Crystal record: Mg4Cd4S4TeSe3 (I4/mmm)

This crystal was modelled from MgCdSSe (P4/mmm; itself made from MgCdS2 by substitution) by replacing 25% of the Se by Te in an ordered pattern.

Method
The geometry is from r2SCAN (500 eV cutoff) under symmetry constraints. Values from PBEsol and the machine-learned potential PET-MAD-S 1.6 follow a separate relaxation.

Computing times, on virtual CPUs of a shared Intel Xeon server
Method | k-points | One run
r2SCAN | 5×5×5 | 2.5 min on 2 CPUs
PBEsol | 5×5×5 | 2.4 min on 1 CPU
r2SCAN+D3(BJ) | 5×5×5 | 2.8 min on 1 CPU
HSE06 | 5×5×5 | 3 min on 12 CPUs
PET-MAD-S 1.6 | n/a | under 1 s on 1 CPU
One run is the wall time to compute the 16-atom cell from scratch, at fixed geometry with those k-points, plus any analysis of its bands, orbitals and charges, which differs between methods.

A machine-learned potential finds that this structure, once disturbed, distorts and gains at least 13 meV per atom. The formation energy's elemental references include the S8 molecule.

Structure
data_Mg4Cd4S4TeSe3
_symmetry_space_group_name_H-M 'I4/mmm'
_symmetry_Int_Tables_number 139
_cell_length_a 7.852
_cell_length_b 7.852
_cell_length_c 11.076
_cell_angle_alpha 90
_cell_angle_beta 90
_cell_angle_gamma 90
loop_
_atom_site_label
_atom_site_fract_x
_atom_site_fract_y
_atom_site_fract_z
Mg1 0 0 0.2437
Mg2 0 0.5 0.25
S1 0.25 0.25 0.25
Te1 0 0 0.5
Se1 0 0.5 0
Se2 0 0 0
Cd1 0.2452 0.2452 0

Cd has 2 S at 2.77, 3 Se at 2.72 to 2.78 and 1 Te at 2.83 Å.

Properties
Formation energy (eV/atom): r2SCAN gives −1.021, PBEsol gives −0.845, PET-MAD-S 1.6 gives −1.030
Volume per atom (Å³): r2SCAN gives 21.34, PBEsol gives 20.83, PET-MAD-S 1.6 gives 21.33
Bulk modulus (GPa): PBEsol gives 72, PET-MAD-S 1.6 gives 69
Shear modulus (GPa): PBEsol gives 37, PET-MAD-S 1.6 gives 36
Debye temperature from elasticity (K): PBEsol gives 322, PET-MAD-S 1.6 gives 320

It has no band gap in r2SCAN.

Stability
At 0 K, PBEsol finds no imaginary vibration at the zone centre.